Relaxed structures: LaZnPO

One point defect at a time was put into strained LaZnPO: P vacancy; O interstitial. The perfect cell has 32 atoms. Its lattice was held, and the atoms relaxed.

LaZnPO (Pmmn), under +0.5% of biaxial strain in the (100) plane (on the ordered crystal's own axes), relaxed in PBE (VASP):
{"group": "Pmmn", "origin": 2, "cell": {"a": 4.036, "b": 4.066, "c": 8.996}, "sites": [["La", "2b", 0.25, 0.75, 0.1382], ["O", "2a", 0.25, 0.25, 0.0004], ["P", "2b", 0.25, 0.75, 0.6634], ["Zn", "2a", 0.25, 0.25, 0.4998]]}

A neutral P vacancy in LaZnPO (Pmmn), under +0.5% of biaxial strain in the (100) plane (on the ordered crystal's own axes), 32-atom cell, spin-polarized, relaxed in PBE (VASP):
{"group": "Fmm2", "cell": {"a": 8.131, "b": 16.144, "c": 17.992}, "sites": [["La", "4a", 0, 0, 0.0563], ["La", "4a", 0, 0, 0.5567], ["La", "8c", 0, 0.2486, 0.5556], ["La", "16e", 0.246, 0.1263, 0.1951], ["O", "8b", 0.25, 0.25, 0.1241], ["O", "8c", 0, 0.124, 0.6287], ["O", "8c", 0, 0.1263, 0.1246], ["O", "8d", 0.2497, 0, 0.628], ["P", "4a", 0, 0, 0.2928], ["P", "8c", 0, 0.2453, 0.7956], ["P", "16e", 0.2493, 0.1225, 0.9557], ["Zn", "8b", 0.25, 0.25, 0.3777], ["Zn", "8c", 0, 0.1189, 0.8739], ["Zn", "8c", 0, 0.1213, 0.3769], ["Zn", "8d", 0.2301, 0, 0.8637]]}

A neutral O interstitial in LaZnPO (Pmmn), under +0.5% of biaxial strain in the (100) plane (on the ordered crystal's own axes), 32-atom cell, relaxed in PBE (VASP):
{"group": "Fmm2", "cell": {"a": 8.131, "b": 16.144, "c": 17.992}, "sites": [["La", "4a", 0, 0, 0.062], ["La", "4a", 0, 0, 0.5607], ["La", "8c", 0, 0.2487, 0.0596], ["La", "16e", 0.2462, 0.1231, 0.4239], ["O", "4a", 0, 0, 0.3879], ["O", "8b", 0.25, 0.25, 0.4888], ["O", "8c", 0, 0.1239, 0.9894], ["O", "8c", 0, 0.127, 0.4945], ["O", "8d", 0.2468, 0, 0.9958], ["P", "4a", 0, 0, 0.2975], ["P", "4a", 0, 0, 0.8215], ["P", "8c", 0, 0.2485, 0.3233], ["P", "16e", 0.2455, 0.1278, 0.6564], ["Zn", "8b", 0.25, 0.25, 0.2416], ["Zn", "8c", 0, 0.1277, 0.7412], ["Zn", "8c", 0, 0.1324, 0.2345], ["Zn", "8d", 0.2357, 0, 0.7338]]}
